Relaxed structures: Pt3Al

Films of Pt3Al with (101) faces were cut to different thicknesses. Each has the bulk's composition, and bare surfaces. The in-plane lattice was held at the bulk's, and all atoms relaxed.

The (101) surface of Pt3Al (I4/mcm), 4.5 Å film, relaxed in PBEsol (VASP):
8
Lattice="5.455 0 0 -2.7275 4.7678 0 0 0 15.518" pbc="T T F"
Pt -0.119 1.576 6.658
Al 2.719 1.614 6.732
Pt 1.451 3.908 6.661
Pt -1.326 4.115 6.657
Al 0.008 0.033 8.786
Pt 2.846 0.07 8.86
Pt 1.326 2.299 8.861
Pt 4.003 2.506 8.857

The (101) surface of Pt3Al (I4/mcm), 6.7 Å film, relaxed in PBEsol (VASP):
12
Lattice="5.455 0 0 -2.7275 4.7678 0 0 0 17.7551" pbc="T T F"
Pt -1.259 4.051 6.583
Pt 0.02 1.585 6.672
Al 2.748 1.605 6.672
Pt 1.504 3.971 6.746
Pt 3.983 2.485 8.801
Al 0.011 0.043 8.878
Pt 2.705 0.043 8.878
Pt 1.256 2.369 8.954
Pt 4.232 0.883 11.009
Al 0.021 3.249 11.083
Pt 2.747 3.269 11.083
Pt 1.468 0.803 11.172

The (101) surface of Pt3Al (I4/mcm), 8.9 Å film, relaxed in PBEsol (VASP):
16
Lattice="5.455 0 0 -2.7275 4.7678 0 0 0 19.9922" pbc="T T F"
Pt -0.068 1.608 6.679
Al 2.722 1.635 6.69
Pt 1.42 3.965 6.676
Pt -1.34 4.088 6.669
Al 0.005 0.055 8.824
Pt 2.798 0.055 8.89
Pt 1.317 2.379 8.904
Pt -1.406 2.508 8.891
Pt 1.406 0.785 11.101
Pt 4.138 0.914 11.088
Pt 2.657 3.238 11.102
Al -0.005 3.238 11.168
Pt 0.068 1.685 13.314
Al 2.733 1.658 13.302
Pt -1.387 3.972 13.324
Pt 1.307 4.096 13.316
